Computed properties of V3Ag (Pm-3n)

This crystal was built from V3Au (Pm-3n) by replacing Au by Ag.

Method
PBEsol: plane-wave DFT, gave the structure
HSE06: hybrid DFT, relaxed for itself
MACE-MPA-0: machine-learned potential, relaxed for itself
r2SCAN: meta-GGA DFT, relaxed for itself

Computing times, on virtual CPUs of a shared AMD EPYC server
Method | k-points | One run
PBEsol | 8×8×8 | 33 s on 1 CPU
r2SCAN | 8×8×8 | 31 s on 1 CPU
HSE06 | 7×7×7 | 41 s on 12 CPUs
MACE-MPA-0 | n/a | under 1 s on 1 CPU
PBEsol+DMFT (w2dynamics) | 12×12×12 | not given
One run is the wall time to compute the 8-atom cell from scratch, at fixed geometry with those k-points, plus any analysis of its bands, orbitals and charges, which differs between methods. DMFT's k-points and times are for primitive cells, which can have fewer atoms, and one run covers its bands and all the iterations of its loop.

HSE06 tends to make a metal's bands too wide and its moments too large, so a GGA is often nearer to measurement. The density of states is a broadened average over interpolated bands, and can be 20% or more from the value at the Fermi level itself. The spins were started parallel, and another order may lie lower.

Structure
The crystal is cubic (Pm-3n). Its primitive cell in extended XYZ format, in Å:
8
Lattice="4.8089 0 0 0 4.8089 0 0 0 4.8089" pbc="T T T"
V 1.202 0 2.404
V 3.607 0 2.404
V 2.404 3.607 0
V 2.404 1.202 0
V 0 2.404 3.607
V 0 2.404 1.202
Ag 0 0 0
Ag 2.404 2.404 2.404

Properties
Formation energy (eV/atom): PBEsol gives 0.251, MACE-MPA-0 gives 0.319
Spin moment per atom (μB): PBEsol gives 0.24, HSE06 gives 0.64, r2SCAN gives 0.51
Volume per atom (Å³): PBEsol gives 13.90, MACE-MPA-0 gives 14.58
Bulk modulus (GPa): PBEsol gives 188
Density of states at E_F (states/eV per atom): PBEsol gives 1.59, HSE06 gives 0.59, r2SCAN gives 1.00
Shear modulus (GPa): PBEsol gives 60
Debye temperature from elasticity (K): PBEsol gives 388
Highest phonon at Γ (cm⁻¹): PBEsol gives 250, MACE-MPA-0 gives 176

It has no band gap in PBEsol, and the states at the Fermi level are mainly V d. It has none in HSE06 either. Dynamical mean-field theory (PBEsol+DMFT in w2dynamics; U = 4.9 eV and J = 0.64 eV on V d) describes the paramagnet at 600 K. Such results depend on U and J. The paramagnet is a Fermi liquid. It has a mass enhancement of 1.6 and no large unscreened d moment.

Stability
At 0 K, PBEsol finds no imaginary vibration at the zone centre, though MACE-MPA-0 finds a vibration that is very soft or unstable. In PBEsol it is unstable against its elements.